Relaxed structures: Sc2InN3

Films of Sc2InN3 with (10-10) faces were cut to different thicknesses. Each has the bulk's composition, and bare surfaces. Indices refer to the conventional cell of the ordered crystal (P-3m1). On the cubic axes of the simpler crystal in which Sc and In aren't told apart, (10-10) is of the type {211}. The in-plane lattice was held at the bulk's, and all atoms relaxed.

The (10-10) surface of Sc2InN3 (P-3m1), 5.6 Å film, relaxed in PBEsol:
12
Lattice="3.218 0 0 0 7.7693 0 0 0 17.6653" pbc="T T F"
Sc 0 0.622 6.594
N 0 5.112 6.895
In 1.609 3.848 7.152
N 1.609 7.615 7.512
N 0 2.248 7.77
Sc 0 6.293 8.563
Sc 1.609 1.477 9.102
N 1.609 5.521 9.895
N 0 0.154 10.153
In 0 3.921 10.513
N 1.609 2.657 10.771
Sc 1.609 7.147 11.071

The (10-10) surface of Sc2InN3 (P-3m1), 14.0 Å film, relaxed in PBEsol:
30
Lattice="3.218 0 0 0 7.7693 0 0 0 26.063" pbc="T T F"
N 0 5.034 6.604
Sc 0 1.115 6.817
In 1.609 3.926 7.286
N 1.609 0.077 7.469
Sc 0 6.269 8.235
N 0 2.414 8.318
N 1.609 5.24 9.314
Sc 1.609 1.218 9.407
In 0 3.869 10.204
N 0 0.009 10.297
N 1.609 2.525 11.151
Sc 1.609 6.467 11.153
Sc 0 1.275 12.129
N 0 5.242 12.096
N 1.609 0 13.031
In 1.609 3.885 13.031
Sc 0 6.494 13.933
N 0 2.527 13.967
Sc 1.609 1.302 14.91
N 1.609 5.244 14.912
N 0 7.761 15.766
In 0 3.9 15.859
N 1.609 2.53 16.749
Sc 1.609 6.552 16.656
N 0 5.355 17.745
Sc 0 1.5 17.828
N 1.609 7.692 18.594
In 1.609 3.843 18.777
Sc 0 6.655 19.246
N 0 2.735 19.459
